Relaxed structures: La5Sn2Ge

Films of La5Sn2Ge with (010) faces were cut to different thicknesses. Each has the bulk's composition, and bare surfaces. Indices refer to the conventional cell of the ordered crystal (Pbam). The in-plane lattice was held at the bulk's, and all atoms relaxed.

La5Sn2Ge (Pbam), relaxed in PBEsol (Quantum ESPRESSO):
{"group": "Pbam", "cell": {"a": 8.353, "b": 12.693, "c": 4.772}, "sites": [["Ge", "2c", 0, 0.5, 0], ["La", "2a", 0, 0, 0], ["La", "4g", 0.1529, 0.2873, 0], ["La", "4h", 0.1975, 0.5669, 0.5], ["Sn", "4h", 0.0742, 0.8268, 0.5]]}

The (010) surface of La5Sn2Ge (Pbam), 6.3 Å film, relaxed in r2SCAN (VASP):
8
Lattice="4.7645 0 0 0 8.6651 0 0 0 18.4017" pbc="T T F"
La 0 7.163 6.618
Sn 2.382 5.142 7.134
La 2.382 1.724 8.386
Ge 0 0 9.201
La 0 4.333 9.201
La 2.382 6.941 10.016
Sn 2.382 3.524 11.268
La 0 1.502 11.784

The (010) surface of La5Sn2Ge (Pbam), 6.3 Å film, relaxed in PBEsol (Quantum ESPRESSO):
8
Lattice="4.7722 0 0 0 8.3531 0 0 0 18.4017" pbc="T T F"
La 0 6.946 6.629
Sn 2.386 4.968 7.171
La 2.386 1.659 8.38
Ge 0 0 9.201
La 0 4.177 9.201
La 2.386 6.694 10.022
Sn 2.386 3.385 11.231
La 0 1.407 11.772

The (010) surface of La5Sn2Ge (Pbam), 12.7 Å film, relaxed in r2SCAN (VASP):
16
Lattice="4.7645 0 0 0 8.6651 0 0 0 24.7511" pbc="T T F"
La 0 7.222 6.679
Sn 2.382 5.169 7.096
La 2.382 1.811 8.484
La 0 3.984 8.903
Ge 0 0.121 9.231
La 2.382 6.985 10.039
Sn 2.382 3.699 11.342
La 0 1.338 11.973
La 0 5.671 12.778
Sn 2.382 8.032 13.41
La 2.382 2.652 14.712
Ge 0 4.453 15.521
La 0 8.317 15.848
La 2.382 6.143 16.268
Sn 2.382 0.836 17.655
La 0 2.889 18.072

The (010) surface of La5Sn2Ge (Pbam), 12.7 Å film, relaxed in PBEsol (Quantum ESPRESSO):
16
Lattice="4.7722 0 0 0 8.3531 0 0 0 24.7511" pbc="T T F"
La 0 7.013 6.834
Sn 2.386 4.975 7.223
La 2.386 1.693 8.585
La 0 3.744 8.937
Ge 0 0.11 9.402
La 2.386 6.744 10.121
Sn 2.386 3.583 11.338
La 0 1.375 12.092
La 0 5.551 12.659
Sn 2.386 7.759 13.413
La 2.386 2.567 14.63
Ge 0 4.287 15.349
La 0 7.92 15.814
La 2.386 5.87 16.166
Sn 2.386 0.798 17.528
La 0 2.837 17.918

The (010) surface of La5Sn2Ge (Pbam), 19.0 Å film, relaxed in r2SCAN (VASP):
24
Lattice="4.7645 0 0 0 8.6651 0 0 0 31.1006" pbc="T T F"
La 0 7.206 6.554
Sn 2.382 5.169 7.018
La 2.382 1.838 8.387
La 0 4.029 8.868
Ge 0 0.136 9.082
La 2.382 6.997 9.944
Sn 2.382 3.707 11.28
La 0 1.311 11.849
La 0 5.611 12.811
Sn 2.382 7.99 13.304
La 2.382 2.608 14.671
La 0 0 15.55
Ge 0 4.333 15.55
La 2.382 6.058 16.429
Sn 2.382 0.675 17.797
La 0 3.054 18.29
La 0 7.354 19.252
Sn 2.382 4.959 19.82
La 2.382 1.669 21.156
Ge 0 8.529 22.019
La 0 4.637 22.232
La 2.382 6.827 22.714
Sn 2.382 3.496 24.083
La 0 1.459 24.547

The (010) surface of La5Sn2Ge (Pbam), 19.0 Å film, relaxed in PBEsol (Quantum ESPRESSO):
24
Lattice="4.7722 0 0 0 8.3531 0 0 0 31.1006" pbc="T T F"
La 0 6.967 6.732
Sn 2.386 4.949 7.184
La 2.386 1.71 8.555
La 0 3.776 8.952
Ge 0 0.075 9.281
La 2.386 6.71 10.088
Sn 2.386 3.568 11.356
La 0 1.298 11.986
La 0 5.44 12.824
Sn 2.386 7.706 13.365
La 2.386 2.527 14.714
La 0 0 15.55
Ge 0 4.177 15.55
La 2.386 5.826 16.386
Sn 2.386 0.647 17.736
La 0 2.913 18.276
La 0 7.055 19.115
Sn 2.386 4.785 19.745
La 2.386 1.643 21.013
Ge 0 8.278 21.82
La 0 4.577 22.148
La 2.386 6.644 22.546
Sn 2.386 3.404 23.916
La 0 1.386 24.369
